Relaxed structures: VNiGe

Shear strain was applied to VNiGe between [0001] and [1-100]. The strain is the decrease of the right angle between them, in hundredths of a radian. Only the atoms relaxed in the strained cells.

VNiGe (P-6m2), +1.5% shear strain between [0001] and [1-100], relaxed in r2SCAN (VASP):
{"group": "Cm", "cell": {"a": 6.943, "b": 4.008, "c": 2.728, "beta": 90.86}, "sites": [["Ge", "2a", 0.3334, 0, 0.5], ["Ni", "2a", 0.1667, 0.5, 0.5], ["V", "2a", 0.5, 0.5, 0]]}

VNiGe (P-6m2), +1.5% shear strain between [0001] and [1-100], relaxed in PBEsol (VASP):
{"group": "Cm", "cell": {"a": 6.925, "b": 3.998, "c": 2.71, "beta": 90.86}, "sites": [["Ge", "2a", 0.3334, 0, 0.5], ["Ni", "2a", 0.1667, 0.5, 0.5], ["V", "2a", 0.5, 0.5, 0]]}

VNiGe (P-6m2), +3% shear strain between [0001] and [1-100], relaxed in r2SCAN (VASP):
{"group": "Cm", "cell": {"a": 6.943, "b": 4.008, "c": 2.728, "beta": 91.72}, "sites": [["Ge", "2a", 0.3334, 0, 0.5], ["Ni", "2a", 0.1667, 0.5, 0.5], ["V", "2a", 0.4999, 0.5, 0]]}

VNiGe (P-6m2), +3% shear strain between [0001] and [1-100], relaxed in PBEsol (VASP):
{"group": "Cm", "cell": {"a": 6.925, "b": 3.998, "c": 2.711, "beta": 91.72}, "sites": [["Ge", "2a", 0.3334, 0, 0.5], ["Ni", "2a", 0.1666, 0.5, 0.5], ["V", "2a", 0.4999, 0.5, 0]]}

VNiGe (P-6m2), +4.5% shear strain between [0001] and [1-100], relaxed in r2SCAN (VASP):
{"group": "Cm", "cell": {"a": 6.944, "b": 4.008, "c": 2.728, "beta": 92.58}, "sites": [["Ge", "2a", 0.3335, 0, 0.5001], ["Ni", "2a", 0.1666, 0.5, 0.4999], ["V", "2a", 0.4999, 0.5, 0]]}

VNiGe (P-6m2), +4.5% shear strain between [0001] and [1-100], relaxed in PBEsol (VASP):
{"group": "Cm", "cell": {"a": 6.926, "b": 3.998, "c": 2.711, "beta": 92.58}, "sites": [["Ge", "2a", 0.3335, 0, 0.5], ["Ni", "2a", 0.1666, 0.5, 0.5], ["V", "2a", 0.4999, 0.5, 0]]}
